Relaxed structures: VPBr

In VPBr, one Br atom in 8 was replaced by Cl or Se. All runs used one cell of 24 atoms, in which the atoms and the lattice relaxed.

Cl substituting for Br in VPBr (P63mc), 1 in 8, spin-polarized, relaxed in PBE+D3(BJ) (GPAW):
{"group": "P3m1", "cell": {"a": 6.521, "c": 11.726}, "sites": [["Br", "1b", "1/3", "2/3", 0.3886], ["Br", "3d", 0.3339, 0.1669, 0.3883], ["Br", "3d", 0.5001, 0.0002, 0.8897], ["Cl", "1a", 0, 0, 0.8773], ["P", "1a", 0, 0, 0.6177], ["P", "1b", "1/3", "2/3", 0.1216], ["P", "3d", 0.002, 0.501, 0.6242], ["P", "3d", 0.333, 0.1665, 0.1211], ["V", "1c", "2/3", "1/3", 0.2396], ["V", "1c", "2/3", "1/3", 0.7411], ["V", "3d", 0.163, 0.3259, 0.7417], ["V", "3d", 0.1663, 0.3327, 0.2398]]}

Se substituting for Br in VPBr (P63mc), 1 in 8, spin-polarized, relaxed in PBE+D3(BJ) (GPAW):
{"group": "P3m1", "cell": {"a": 6.555, "c": 11.574}, "sites": [["Br", "1b", "1/3", "2/3", 0.3884], ["Br", "3d", 0.0009, 0.5004, 0.8923], ["Br", "3d", 0.3339, 0.167, 0.3869], ["P", "1a", 0, 0, 0.6259], ["P", "1b", "1/3", "2/3", 0.12], ["P", "3d", 0.3289, 0.1645, 0.1173], ["P", "3d", 0.5011, 0.0023, 0.6235], ["Se", "1a", 0, 0, 0.8852], ["V", "1c", "2/3", "1/3", 0.2352], ["V", "1c", "2/3", "1/3", 0.7414], ["V", "3d", 0.1666, 0.3332, 0.2379], ["V", "3d", 0.1672, 0.3343, 0.7434]]}
